Relaxed structures: LiCo2IO6

In LiCo2IO6, a fraction x of the Co atoms was replaced by Cr. Every composition used one cell of 10 atoms with 2 of these sites, and the atoms and the lattice relaxed.

LiCo2IO6 (R3), relaxed in PBEsol (VASP):
{"group": "R3", "cell": {"a": 5.133, "c": 12.705}, "sites": [["Co", "3a", 0, 0, 0.2762], ["Co", "3a", 0, 0, 0.7815], ["I", "3a", 0, 0, 0.4933], ["Li", "3a", 0, 0, 0.9955], ["O", "9b", 0.0172, 0.4049, 0.5386], ["O", "9b", 0.0323, 0.6229, 0.0466]]}

LiCr2IO6 (R3), spin-polarized, relaxed in PBEsol (VASP):
{"group": "R3", "cell": {"a": 5.263, "c": 13.25}, "sites": [["Cr", "3a", 0, 0, 0.2165], ["Cr", "3a", 0, 0, 0.7249], ["I", "3a", 0, 0, 0.5121], ["Li", "3a", 0, 0, 0.0041], ["O", "9b", 0.0657, 0.347, 0.7951], ["O", "9b", 0.0762, 0.7078, 0.285]]}
